Relaxed structures: Mn2PtNi

Biaxial strain was applied to Mn2PtNi in the (001) plane. Positive strain is tensile. Indices refer to the conventional cell of the ordered crystal (Pmmm). The atoms and the rest of the lattice relaxed, so that the only stress is the imposed one.

Mn2PtNi (Pmmm), relaxed in RPBE (SIESTA) (doubtful):
{"group": "Pmmm", "cell": {"a": 2.61, "b": 3.706, "c": 5.113}, "sites": [["Mn", "2q", 0, 0, 0.2093], ["Ni", "1f", 0.5, 0.5, 0], ["Pt", "1h", 0.5, 0.5, 0.5]]}

Mn2PtNi (Pmmm), +0.5% biaxial strain in the (001) plane, relaxed in LDA (VASP) (doubtful):
{"group": "Pmmm", "cell": {"a": 2.561, "b": 3.615, "c": 4.96}, "sites": [["Mn", "2q", 0, 0, 0.2093], ["Ni", "1f", 0.5, 0.5, 0], ["Pt", "1h", 0.5, 0.5, 0.5]]}

Mn2PtNi (Pmmm), +1% biaxial strain in the (001) plane, relaxed in LDA (VASP) (doubtful):
{"group": "Pmmm", "cell": {"a": 2.574, "b": 3.633, "c": 4.946}, "sites": [["Mn", "2q", 0, 0, 0.2091], ["Ni", "1f", 0.5, 0.5, 0], ["Pt", "1h", 0.5, 0.5, 0.5]]}

Mn2PtNi (Pmmm), +1.5% biaxial strain in the (001) plane, relaxed in LDA (VASP) (doubtful):
{"group": "Pmmm", "cell": {"a": 2.587, "b": 3.651, "c": 4.934}, "sites": [["Mn", "2q", 0, 0, 0.2089], ["Ni", "1f", 0.5, 0.5, 0], ["Pt", "1h", 0.5, 0.5, 0.5]]}

Mn2PtNi (Pmmm), +1.5% biaxial strain in the (001) plane, relaxed in RPBE (SIESTA) (doubtful):
{"group": "Pmmm", "cell": {"a": 2.649, "b": 3.762, "c": 5.077}, "sites": [["Mn", "2q", 0, 0, 0.2083], ["Ni", "1f", 0.5, 0.5, 0], ["Pt", "1h", 0.5, 0.5, 0.5]]}

Mn2PtNi (Pmmm), +1.5% biaxial strain in the (001) plane, other dimensions held, relaxed in LDA (VASP) (doubtful):
{"group": "Pmmm", "cell": {"a": 2.587, "b": 3.651, "c": 4.974}, "sites": [["Mn", "2q", 0, 0, 0.2078], ["Ni", "1f", 0.5, 0.5, 0], ["Pt", "1h", 0.5, 0.5, 0.5]]}
